Relaxed structures: CdSiN2

Biaxial strain was applied to CdSiN2 in the (001) plane. Positive strain is tensile. Indices refer to the conventional cell of the ordered crystal (I-42d). The atoms and the rest of the lattice relaxed, so that the only stress is the imposed one.

CdSiN2 (I-42d), relaxed in vdW-DF2 (VASP):
{"group": "I-42d", "cell": {"a": 4.923, "c": 8.356}, "sites": [["Cd", "4a", 0, 0, 0], ["N", "8d", 0.1507, 0.75, 0.625], ["Si", "4b", 0, 0, 0.5]]}

CdSiN2 (I-42d), -0.75% biaxial strain in the (001) plane, relaxed in r2SCAN (VASP):
{"group": "I-42d", "cell": {"a": 4.776, "c": 8.249}, "sites": [["Cd", "4a", 0, 0, 0], ["N", "8d", 0.1561, 0.75, 0.625], ["Si", "4b", 0, 0, 0.5]]}

CdSiN2 (I-42d), -0.75% biaxial strain in the (001) plane, relaxed in PBEsol (Quantum ESPRESSO):
{"group": "I-42d", "cell": {"a": 4.739, "c": 8.33}, "sites": [["Cd", "4a", 0, 0, 0], ["N", "8d", 0.1603, 0.75, 0.625], ["Si", "4b", 0, 0, 0.5]]}

CdSiN2 (I-42d), -0.75% biaxial strain in the (001) plane, relaxed in vdW-DF2 (VASP):
{"group": "I-42d", "cell": {"a": 4.886, "c": 8.432}, "sites": [["Cd", "4a", 0, 0, 0], ["N", "8d", 0.1512, 0.75, 0.625], ["Si", "4b", 0, 0, 0.5]]}

CdSiN2 (I-42d), -1.5% biaxial strain in the (001) plane, relaxed in r2SCAN (VASP):
{"group": "I-42d", "cell": {"a": 4.74, "c": 8.332}, "sites": [["Cd", "4a", 0, 0, 0], ["N", "8d", 0.1564, 0.75, 0.625], ["Si", "4b", 0, 0, 0.5]]}

CdSiN2 (I-42d), -1.5% biaxial strain in the (001) plane, relaxed in PBEsol (Quantum ESPRESSO):
{"group": "I-42d", "cell": {"a": 4.703, "c": 8.412}, "sites": [["Cd", "4a", 0, 0, 0], ["N", "8d", 0.1605, 0.75, 0.625], ["Si", "4b", 0, 0, 0.5]]}

CdSiN2 (I-42d), -1.5% biaxial strain in the (001) plane, relaxed in vdW-DF2 (VASP):
{"group": "I-42d", "cell": {"a": 4.849, "c": 8.508}, "sites": [["Cd", "4a", 0, 0, 0], ["N", "8d", 0.1517, 0.75, 0.625], ["Si", "4b", 0, 0, 0.5]]}

CdSiN2 (I-42d), -2.25% biaxial strain in the (001) plane, relaxed in r2SCAN (VASP):
{"group": "I-42d", "cell": {"a": 4.704, "c": 8.414}, "sites": [["Cd", "4a", 0, 0, 0], ["N", "8d", 0.1567, 0.75, 0.625], ["Si", "4b", 0, 0, 0.5]]}

CdSiN2 (I-42d), -2.25% biaxial strain in the (001) plane, relaxed in PBEsol (Quantum ESPRESSO):
{"group": "I-42d", "cell": {"a": 4.668, "c": 8.493}, "sites": [["Cd", "4a", 0, 0, 0], ["N", "8d", 0.1608, 0.75, 0.625], ["Si", "4b", 0, 0, 0.5]]}

CdSiN2 (I-42d), -2.25% biaxial strain in the (001) plane, relaxed in vdW-DF2 (VASP):
{"group": "I-42d", "cell": {"a": 4.812, "c": 8.583}, "sites": [["Cd", "4a", 0, 0, 0], ["N", "8d", 0.1521, 0.75, 0.625], ["Si", "4b", 0, 0, 0.5]]}

CdSiN2 (I-42d), -2.25% biaxial strain in the (001) plane, other dimensions held, relaxed in r2SCAN (VASP):
{"group": "I-42d", "cell": {"a": 4.704, "c": 8.165}, "sites": [["Cd", "4a", 0, 0, 0], ["N", "8d", 0.158, 0.75, 0.625], ["Si", "4b", 0, 0, 0.5]]}

CdSiN2 (I-42d), -2.25% biaxial strain in the (001) plane, other dimensions held, relaxed in PBEsol (Quantum ESPRESSO):
{"group": "I-42d", "cell": {"a": 4.668, "c": 8.247}, "sites": [["Cd", "4a", 0, 0, 0], ["N", "8d", 0.1621, 0.75, 0.625], ["Si", "4b", 0, 0, 0.5]]}

CdSiN2 (I-42d), -2.25% biaxial strain in the (001) plane, other dimensions held, relaxed in vdW-DF2 (VASP):
{"group": "I-42d", "cell": {"a": 4.812, "c": 8.356}, "sites": [["Cd", "4a", 0, 0, 0], ["N", "8d", 0.1531, 0.75, 0.625], ["Si", "4b", 0, 0, 0.5]]}
